Relaxed structures: InAl3O6

The amount of N in InAl3O6 was varied, by putting it in place of one O atom (4-fold site) in cells of 20 and 10 atoms. In each cell the atoms and the lattice relaxed.

N substituting for O (4-fold site) in InAl3O6 (R3), 8.33% N, spin-polarized, relaxed in PBE (Quantum ESPRESSO):
20
Lattice="-5.0008 0.0175 -0.0281 -2.4853 -4.3545 -0.0461 -2.4447 -1.3791 8.9873" pbc="T T T"
Al -2.503 -1.461 0.202
O -5.835 -4.278 0.984
O -3.4 -2.974 0.971
O -5.78 -1.486 0.959
Al -7.523 -4.368 1.872
In -4.988 -2.891 2.651
O -3.886 -4.535 3.348
N -4.074 -1.123 3.295
O -6.94 -2.931 3.361
Al -2.455 -1.413 4.333
Al -7.436 -4.231 4.68
O -5.691 -4.322 5.504
O -3.27 -2.746 5.548
O -5.829 -1.416 5.494
Al -4.949 -2.832 6.421
In -2.451 -1.382 7.218
O -4.049 -3.979 7.841
O -6.373 -3.032 7.836
O -4.43 -1.482 7.863
Al -7.446 -4.279 8.75
